TbNiGaSi (I41/amd)

The starting structure is that of MgCeSi2 (I41/amd), with Ce replaced by Tb, Mg replaced by Ni, and the Si on one of its sites replaced by Ga.

Method
VASP relaxed the atoms and the lattice in PBE, with PBE PAW potentials (Si, Ni_pv, Ga_d, Tb_3), a 520 eV cutoff, Gaussian smearing of 0.1 eV and 7×7×7 k-points along the computed cell's own vectors. The spins are collinear and spin–orbit coupling is left out, so no moment has an orbital part. An atom's moment is the part within a sphere round it, so the atoms' moments needn't add up to the cell's.

Computing times, on virtual CPUs of a shared Intel Xeon server
Method | k-points | Work | Runs | Total CPU time
PBE (VASP) | 7×7×7 | 1 cell of 16 atoms, relaxed | 4 | 3.4 h
A total includes any relaxation, mostly from another method's geometry, and further runs for band edges, spin states, other properties or references, whose cells and meshes can differ.

The 4f electrons of Tb are frozen in the core, as in Tb³⁺, so no computed moment includes theirs. By Hund's rules the free ion has 9 μB, from spin and orbit together, and a crystal's field can lower that. The PBE formation energy is against the pure elements, each relaxed by the same method, and has no fitted corrections. In a test on known compounds, such values lay typically 0.05 eV per atom from measured enthalpies, and over 0.18 in one case of ten. It doesn't show whether the crystal is stable against other compounds.

Structure
The crystal is tetragonal, I41/amd (No. 141, origin choice 1), with a = 4.002 Å, c = 34.640 Å. These and the sites are of the conventional cell, and the computed one has 16 atoms.

Element | Site | Position | Spin moment in PBE, without the 4f electrons of Tb (μB)
Si | 8e | 0, 0, 0.4636 | 0.00
Ni | 8e | 0, 0, 0.2506 | 0.00
Ga | 8e | 0, 0, 0.3936 | 0.00
Tb | 8e | 0, 0, 0.0679 | 0.00

Results
Property | Method and value
Net spin moment of the 16-atom cell, without the 4f electrons of Tb | PBE gives 0.00 μB
Formation energy | PBE gives −0.712 eV/atom
Volume | PBE gives 17.34 Å³ per atom

In PBE the state given has no atom with a moment of 0.1 μB or more, and no gap or one of under 0.1 eV. Its spins started with sizes of 1.5 μB on Ni. The crystal was first relaxed from a start with parallel spins, and two other patterns of signs were then tried at that geometry. Both ended with much the same moments as the first. An order that wasn't tried may lie lower. The relaxation kept the symmetry of the atoms and their starting spins. Any distortions of under 0.02 Å were then averaged out.